Tetragonal K2CuFeF6 from first principles

The starting structure is that of TlNiF3 (Pm-3m), with Ni replaced by equal parts of Cu and Fe and Tl replaced by K in one ordered arrangement.

Structure relaxed by PBE in the program Quantum ESPRESSO. Relaxed separately: the machine-learned potential PET-OMat-S.

Computing times, on virtual CPUs of a shared server
Method | k-points | One run
PBE (Quantum ESPRESSO) | 9×9×4 | 3.4 min on 8 CPUs
SCAN (VASP) | 9×9×4 | not given
PET-OMat-S | n/a | under 1 s on 1 CPU
One run is the wall time to compute the 10-atom cell from scratch, at fixed geometry with those k-points, plus any analysis of its bands, orbitals and charges, which differs between methods.

PBE often misses the gap of magnetic compounds like this one. The density of states is a broadened average over interpolated bands, and can be 20% or more from the value at the Fermi level itself. The spins were started parallel, and another order may lie lower. A review of the runs doubts the density of states from PBE (Quantum ESPRESSO), as the average over energy may be far from the value at the Fermi level itself, and can even change the other way.

The crystal is tetragonal (P4/mmm). Its primitive cell in fractional coordinates:
a, b, c = 4.072, 4.072, 8.814 Å; α, β, γ = 90°, 90°, 90°
F 0 0 0.2786
F 0.5 0 0
F 0 0.5 0
F 0 0 0.7214
F 0.5 0 0.5
F 0 0.5 0.5
K 0.5 0.5 0.231
K 0.5 0.5 0.769
Fe 0 0 0.5
Cu 0 0 0

Property | PBE | PET-OMat-S
Formation energy (eV/atom) | −2.263 | n/a
Spin moment per atom (μB) | 0.46 | n/a
Volume per atom (Å³) | 14.61 | 14.13
Bulk modulus (GPa) | n/a | 68
Density of states at E_F (states/eV per atom) | 0.30 | n/a

It has no band gap in PBE, and the states at the Fermi level are mainly Fe d and Cu d.

At 0 K, PET-OMat-S finds it unstable, with imaginary vibration in a supercell of 40 atoms (down to 161i cm⁻¹).